Relaxed structures: Ni4As3Se5

In Ni4As3Se5, one Ni atom in 8 (next to 3 As and 3 Se) was replaced by Mg, Al or Pd. All runs used one cell of 24 atoms, in which the atoms and the lattice relaxed.

Ni4As3Se5 (R3), relaxed in PBEsol (VASP):
{"group": "R3", "cell": {"a": 8.184, "c": 10.071}, "sites": [["As", "9b", 0.0002, 0.2476, 0.1256], ["Ni", "3a", 0, 0, 0.0019], ["Ni", "9b", 0.0006, 0.4978, 0.9999], ["Se", "3a", 0, 0, 0.3734], ["Se", "3a", 0, 0, 0.6266], ["Se", "9b", 0.0033, 0.7518, 0.8739]]}

Mg substituting for Ni (next to 3 As and 3 Se) in Ni4As3Se5 (R3), 1 in 8, relaxed in PBEsol (VASP):
{"group": "R3", "cell": {"a": 8.311, "c": 20.305}, "sites": [["As", "9b", 0.0028, 0.757, 0.0635], ["As", "9b", 0.0665, 0.67, 0.2339], ["Mg", "3a", 0, 0, 0.4987], ["Ni", "3a", 0, 0, 0.0013], ["Ni", "9b", 0.0011, 0.5, 0.5012], ["Ni", "9b", 0.0027, 0.5051, 0.0004], ["Se", "3a", 0, 0, 0.1842], ["Se", "3a", 0, 0, 0.3145], ["Se", "3a", 0, 0, 0.6848], ["Se", "3a", 0, 0, 0.8109], ["Se", "9b", 0.0694, 0.3995, 0.0996], ["Se", "9b", 0.0917, 0.4136, 0.6033]]}

Al substituting for Ni (next to 3 As and 3 Se) in Ni4As3Se5 (R3), 1 in 8, relaxed in PBEsol (VASP):
{"group": "R3", "cell": {"a": 8.267, "c": 20.274}, "sites": [["Al", "3a", 0, 0, 0.5023], ["As", "9b", 0.07, 0.6697, 0.2327], ["As", "9b", 0.0872, 0.6667, 0.7299], ["Ni", "3a", 0, 0, 0.0013], ["Ni", "9b", 0.0011, 0.4995, 0.5008], ["Ni", "9b", 0.0023, 0.5032, 0], ["Se", "3a", 0, 0, 0.1833], ["Se", "3a", 0, 0, 0.3141], ["Se", "3a", 0, 0, 0.6846], ["Se", "3a", 0, 0, 0.8115], ["Se", "9b", 0.0771, 0.4069, 0.1009], ["Se", "9b", 0.0906, 0.4132, 0.6033]]}

Pd substituting for Ni (next to 3 As and 3 Se) in Ni4As3Se5 (R3), 1 in 8, relaxed in PBEsol (VASP):
{"group": "R3", "cell": {"a": 8.24, "c": 20.267}, "sites": [["As", "9b", 0.0003, 0.7539, 0.9374], ["As", "9b", 0.0772, 0.668, 0.1014], ["Ni", "3a", 0, 0, 0.9993], ["Ni", "9b", 0.0006, 0.5032, 0], ["Ni", "9b", 0.0007, 0.5034, 0.5002], ["Pd", "3a", 0, 0, 0.498], ["Se", "3a", 0, 0, 0.1872], ["Se", "3a", 0, 0, 0.3134], ["Se", "3a", 0, 0, 0.6862], ["Se", "3a", 0, 0, 0.8134], ["Se", "9b", 0.003, 0.251, 0.0632], ["Se", "9b", 0.0041, 0.2609, 0.5654]]}
